Relaxed structures: AgCuS

In AgCuS, every Ag atom was replaced by Li, Na, In or Au. Each began in the structure of AgCuS, and the atoms and the lattice relaxed within its symmetry.

AgCuS (Pnma), relaxed in PBEsol (VASP):
{"group": "Pnma", "cell": {"a": 7.898, "b": 3.951, "c": 6.534}, "sites": [["Ag", "4c", 0.0184, 0.25, 0.1658], ["Cu", "4c", 0.2376, 0.25, 0.8038], ["S", "4c", 0.2223, 0.25, 0.4538]]}

LiCuS (Pnma), relaxed in PBEsol (VASP):
{"group": "Pnma", "cell": {"a": 7.416, "b": 3.892, "c": 6.545}, "sites": [["Cu", "4c", 0.234, 0.25, 0.8262], ["Li", "4c", 0.0609, 0.25, 0.1808], ["S", "4c", 0.2336, 0.75, 0.9893]]}

AuCuS (Cmcm), relaxed in PBEsol (VASP):
{"group": "Cmcm", "cell": {"a": 3.88, "b": 6.98, "c": 7.921}, "sites": [["Au", "4a", 0, 0, 0], ["Cu", "4c", 0, 0.4968, 0.75], ["S", "4c", 0, 0.1779, 0.25]]}

NaCuS (Pnma), held on the lattice of AgCuS, relaxed in PBEsol (VASP):
{"group": "Pnma", "cell": {"a": 7.897, "b": 3.951, "c": 6.534}, "sites": [["Cu", "4c", 0.2498, 0.25, 0.9167], ["Na", "4c", 0, 0.25, 0.2503], ["S", "4c", 0.2497, 0.75, 0.0765]]}
